Relaxed structures: InGaSe2

In InGaSe2, one In atom in 7 was replaced by Cd, Hg or Pb. All runs used one cell of 28 atoms, in which the atoms and the lattice relaxed.

InGaSe2 (R3m), relaxed in PBE+D3(BJ) (VASP):
{"group": "R3m", "cell": {"a": 3.897, "c": 24.316}, "sites": [["Ga", "3a", 0, 0, 0.0566], ["In", "3a", 0, 0, 0.9487], ["Se", "3a", 0, 0, 0.5592], ["Se", "3a", 0, 0, 0.7695]]}

Cd substituting for In in InGaSe2 (R3m), 1 in 7, relaxed in PBE+D3(BJ) (VASP):
{"group": "R3", "cell": {"a": 10.359, "c": 23.901}, "sites": [["Cd", "3a", 0, 0, 0.1963], ["Ga", "3a", 0, 0, 0.0879], ["Ga", "9b", 0.0468, 0.2387, 0.7516], ["Ga", "9b", 0.1435, 0.7155, 0.0854], ["In", "9b", 0.0469, 0.241, 0.8615], ["In", "9b", 0.1434, 0.7174, 0.1954], ["Se", "3a", 0, 0, 0.3725], ["Se", "3a", 0, 0, 0.5837], ["Se", "9b", 0.0478, 0.241, 0.2521], ["Se", "9b", 0.0478, 0.2383, 0.0386], ["Se", "9b", 0.142, 0.7135, 0.3725], ["Se", "9b", 0.1423, 0.7123, 0.5835]]}

Hg substituting for In in InGaSe2 (R3m), 1 in 7, relaxed in PBE+D3(BJ) (VASP):
{"group": "R3", "cell": {"a": 10.353, "c": 23.884}, "sites": [["Ga", "3a", 0, 0, 0.5112], ["Ga", "9b", 0.0474, 0.2391, 0.1809], ["Ga", "9b", 0.1433, 0.7155, 0.5148], ["Hg", "3a", 0, 0, 0.6163], ["In", "9b", 0.048, 0.2433, 0.291], ["In", "9b", 0.1442, 0.7198, 0.625], ["Se", "3a", 0, 0, 0.013], ["Se", "3a", 0, 0, 0.8018], ["Se", "9b", 0.0467, 0.2361, 0.6813], ["Se", "9b", 0.0483, 0.2404, 0.4662], ["Se", "9b", 0.1422, 0.714, 0.8017], ["Se", "9b", 0.1426, 0.713, 0.0123]]}

Pb substituting for In in InGaSe2 (R3m), 1 in 7, spin-polarized, relaxed in PBE+D3(BJ) (VASP):
{"group": "R3", "cell": {"a": 10.36, "c": 24.438}, "sites": [["Ga", "3a", 0, 0, 0.9235], ["Ga", "9b", 0.0489, 0.8095, 0.58], ["Ga", "9b", 0.1401, 0.4279, 0.9133], ["In", "9b", 0.0496, 0.81, 0.4723], ["In", "9b", 0.1393, 0.4275, 0.8056], ["Pb", "3a", 0, 0, 0.8051], ["Se", "3a", 0, 0, 0.4176], ["Se", "3a", 0, 0, 0.6246], ["Se", "9b", 0.0448, 0.8078, 0.0842], ["Se", "9b", 0.0449, 0.8082, 0.2916], ["Se", "9b", 0.1341, 0.4176, 0.6298], ["Se", "9b", 0.135, 0.4186, 0.4122]]}
